Relaxed structures: ScS

The amount of Li in ScS was varied, by putting it in place of one Sc atom in cells of 32, 16 and 8 atoms. In each cell the atoms and the lattice relaxed.

Li substituting for Sc in ScS (Fm-3m), 6.25% Li, relaxed in r2SCAN (VASP):
{"group": "Im-3m", "cell": {"a": 10.429}, "sites": [["Li", "2a", 0, 0, 0], ["S", "8c", 0.25, 0.25, 0.25], ["S", "12d", 0, 0.25, 0.5], ["S", "12e", 0, 0, 0.2479], ["Sc", "6b", 0, 0, 0.5], ["Sc", "24h", 0, 0.2524, 0.2524]]}

Li substituting for Sc in ScS (Fm-3m), 6.25% Li, relaxed in PBEsol (Quantum ESPRESSO):
{"group": "Im-3m", "cell": {"a": 10.282}, "sites": [["Li", "2a", 0, 0, 0], ["S", "8c", 0.25, 0.25, 0.25], ["S", "12d", 0, 0.25, 0.5], ["S", "12e", 0, 0, 0.2471], ["Sc", "6b", 0, 0, 0.5], ["Sc", "24h", 0, 0.2523, 0.2523]]}

Li substituting for Sc in ScS (Fm-3m), 12.5% Li, relaxed in r2SCAN (VASP):
{"group": "Fm-3m", "cell": {"a": 10.419}, "sites": [["Li", "4a", 0, 0, 0], ["S", "8c", 0.25, 0.25, 0.25], ["S", "24e", 0, 0, 0.2484], ["Sc", "4b", 0, 0, 0.5], ["Sc", "24d", 0, 0.25, 0.25]]}

Li substituting for Sc in ScS (Fm-3m), 12.5% Li, relaxed in PBEsol (Quantum ESPRESSO):
{"group": "Fm-3m", "cell": {"a": 10.274}, "sites": [["Li", "4a", 0, 0, 0], ["S", "8c", 0.25, 0.25, 0.25], ["S", "24e", 0, 0, 0.2477], ["Sc", "4b", 0, 0, 0.5], ["Sc", "24d", 0, 0.25, 0.25]]}

Li substituting for Sc in ScS (Fm-3m), 25% Li, relaxed in r2SCAN (VASP):
{"group": "Pm-3m", "cell": {"a": 5.199}, "sites": [["Li", "1a", 0, 0, 0], ["S", "1b", 0.5, 0.5, 0.5], ["S", "3d", 0, 0, 0.5], ["Sc", "3c", 0, 0.5, 0.5]]}

Li substituting for Sc in ScS (Fm-3m), 25% Li, relaxed in PBEsol (Quantum ESPRESSO):
{"group": "Pm-3m", "cell": {"a": 5.132}, "sites": [["Li", "1a", 0, 0, 0], ["S", "1b", 0.5, 0.5, 0.5], ["S", "3d", 0, 0, 0.5], ["Sc", "3c", 0, 0.5, 0.5]]}

Li substituting for Sc in ScS (Fm-3m), 25% Li, relaxed in LDA (GPAW):
{"group": "Pm-3m", "cell": {"a": 5.084}, "sites": [["Li", "1a", 0, 0, 0], ["S", "1b", 0.5, 0.5, 0.5], ["S", "3d", 0, 0, 0.5], ["Sc", "3c", 0, 0.5, 0.5]]}

Li substituting for Sc in ScS (Fm-3m), 25% Li, relaxed in HSE06 (VASP):
{"group": "Pm-3m", "cell": {"a": 5.177}, "sites": [["Li", "1a", 0, 0, 0], ["S", "1b", 0.5, 0.5, 0.5], ["S", "3d", 0, 0, 0.5], ["Sc", "3c", 0, 0.5, 0.5]]}
